Relaxed structures: PdAs2

Films of PdAs2 with (001) faces were cut to different thicknesses. Each has the bulk's composition, and bare surfaces. The in-plane lattice was held at the bulk's, and all atoms relaxed.

The (001) surface of PdAs2 (Pa-3), 6.0 Å film, relaxed in LDA (VASP):
12
Lattice="5.9503 0 0 0 5.9503 0 0 0 17.3763" pbc="T T F"
As 5.178 2.191 6.669
As 3.748 5.166 6.669
Pd 5.886 0.034 7.412
Pd 3.039 3.009 7.412
As 2.237 0.75 7.699
As 0.738 3.726 7.699
As 5.212 0.75 9.677
As 3.713 3.726 9.677
Pd 2.911 0.034 9.964
Pd 0.064 3.009 9.964
As 2.203 2.191 10.707
As 0.772 5.166 10.707

The (001) surface of PdAs2 (Pa-3), 8.9 Å film, relaxed in LDA (VASP):
18
Lattice="5.9503 0 0 0 5.9503 0 0 0 20.3531" pbc="T T F"
As 5.13 1.696 6.675
As 3.795 4.671 6.675
Pd 2.982 2.539 7.436
Pd 5.943 5.514 7.436
As 2.29 0.272 7.795
As 0.685 3.247 7.795
As 5.219 0.734 9.49
As 3.707 3.71 9.49
Pd 2.975 0 10.177
Pd 0 2.975 10.177
As 2.244 2.241 10.863
As 0.731 5.216 10.863
As 5.265 2.704 12.558
As 3.66 5.679 12.558
Pd 0.007 0.436 12.917
Pd 2.968 3.411 12.917
As 2.155 1.279 13.678
As 0.82 4.254 13.678

The (001) surface of PdAs2 (Pa-3), 11.9 Å film, relaxed in LDA (VASP):
24
Lattice="5.9503 0 0 0 5.9503 0 0 0 23.3299" pbc="T T F"
As 5.144 1.975 6.686
As 3.781 4.951 6.686
Pd 2.982 2.811 7.397
Pd 5.944 5.786 7.397
As 2.281 0.547 7.827
As 0.695 3.522 7.827
As 5.214 0.931 9.481
As 3.711 3.906 9.481
Pd 2.946 0.185 10.195
Pd 0.029 3.161 10.195
As 2.296 2.476 10.845
As 0.679 5.451 10.845
As 5.271 2.476 12.484
As 3.654 5.451 12.484
Pd 5.922 0.185 13.135
Pd 3.004 3.161 13.135
As 2.239 0.931 13.849
As 0.736 3.906 13.849
As 5.256 0.547 15.503
As 3.67 3.522 15.503
Pd 0.007 2.811 15.933
Pd 2.969 5.786 15.933
As 2.169 1.975 16.643
As 0.806 4.951 16.643
